Crystal record: Ca4Pd4As3P (Fmm2)

Ca4Pd4As3P was modelled from BaPdAs (P-6m2) by replacing Ba by Ca, then replacing 25% of the As by P in an ordered pattern.

How was it computed?
The geometry is from r2SCAN (VASP, 450 eV cutoff) under symmetry constraints. Values from PBEsol (VASP) and the machine-learned potential PET-OMat-S follow a separate relaxation.

Computing times, on virtual CPUs of a shared Intel Xeon server
Method | k-points | One run
r2SCAN (VASP) | 6×6×6 | 3.8 min on 6 CPUs
PBEsol (VASP) | 6×6×6 | 3.2 min on 2 CPUs
PET-OMat-S | n/a | under 1 s on 1 CPU
One run is the wall time to compute the 12-atom cell from scratch, at fixed geometry with those k-points, plus any analysis of its bands, orbitals and charges, which differs between methods.

The formation energy's elemental references include orthorhombic P. The density of states is a broadened average over interpolated bands, and can be 20% or more from the value at the Fermi level itself.

Where are the atoms?
{"space_group": "Fmm2 (No. 42)", "abc_angstrom": [8.255, 8.393, 14.548], "angles": [90, 90, 90], "sites": [["P", "4a", 0, 0, 0.4168], ["As", "8c", 0, 0.2521, 0.1673], ["As", "4a", 0, 0, 0.9156], ["Pd", "4a", 0, 0, 0.5772], ["Pd", "8c", 0, 0.241, 0.3363], ["Pd", "4a", 0, 0, 0.0834], ["Ca", "8b", 0.25, 0.25, 0.4992], ["Ca", "8d", 0.2491, 0, 0.2507]]}

What does the calculation predict?
Formation energy (eV/atom): r2SCAN gives −1.080, PBEsol gives −0.981, PET-OMat-S gives −0.956
Volume per atom (Å³): r2SCAN gives 21.00, PBEsol gives 20.44, PET-OMat-S gives 21.48
Bulk modulus (GPa): PET-OMat-S gives 62
Density of states within 0.4 eV of E_F (states/eV per atom): r2SCAN gives 0.43, PBEsol gives 0.45

It has no band gap in r2SCAN, and the states at the Fermi level are mainly Pd d and As p.

What is known of its stability?
At 0 K, PET-OMat-S finds no imaginary vibration in a supercell of 48 atoms.